Hexagonal Mg3RuPd2In3 from first principles

Mg3RuPd2In3 was derived from Mg3RuPd2Sn3 (P-62m) by replacing Sn by Ge, then replacing Ge by In.

Our DFT code relaxed the cell in r2SCAN, with our DFT code's soft PAW datasets, plane waves to 500 eV, Gaussian smearing of 0.1 eV. A copy was also relaxed with the hybrid HISS (our DFT code), the machine-learned potential PET-OMat-S and SOGGA (VASP).

Computing times, on virtual CPUs of a shared AMD EPYC server
Method | k-points | One run
r2SCAN (our DFT code) | 6×6×11 | 79 s on 1 CPU
SOGGA (VASP) | 6×6×11 | not given
rSCAN (GPAW) | 6×6×11 | not given
HISS (our DFT code) | 6×6×10 | 87 s on 8 CPUs
PET-OMat-S | n/a | under 1 s on 1 CPU
One run is the wall time to compute the 9-atom cell from scratch, at fixed geometry with those k-points, plus any analysis of its bands, orbitals and charges, which differs between methods.

HISS tends to make a metal's bands too wide and its moments too large, so a GGA is often nearer to measurement. HISS is a doubly range-separated hybrid on PBE, with exact exchange only at middle range. SOGGA is a GGA for solids, which keeps the gradient expansion to second order. The density of states is a broadened average over interpolated bands, and can be 20% or more from the value at the Fermi level itself.

The crystal is hexagonal (P-62m). Its primitive cell in extended XYZ format, in Å:
9
Lattice="7.6345 0 0 -3.8173 6.6117 0 0 0 3.302" pbc="T T T"
Mg -2.345 4.062 0
Mg 4.691 0 0
Mg 1.472 2.549 0
Ru 0 0 0
Pd 3.817 2.204 1.651
Pd 0 4.408 1.651
In -1.072 1.857 1.651
In 2.145 0 1.651
In 2.745 4.754 1.651

Property | r2SCAN | HISS | PET-OMat-S | SOGGA
Formation energy (eV/atom) | −0.381 | n/a | −0.343 | −0.329
Volume per atom (Å³) | 18.52 | 18.49 | 19.02 | 17.99
Bulk modulus (GPa) | 92 | n/a | 74 | n/a
Density of states within 0.4 eV of E_F (states/eV per atom) | 0.39 | 0.27 | n/a | 0.46
Shear modulus (GPa) | 34 | n/a | 24 | n/a
Debye temperature from elasticity (K) | 272 | n/a | 229 | n/a

It has no band gap in r2SCAN. It has none in HISS either.

At 0 K, PBEsol in our DFT code finds no imaginary vibration at the zone centre, though PET-OMat-S finds a vibration that is very soft or unstable.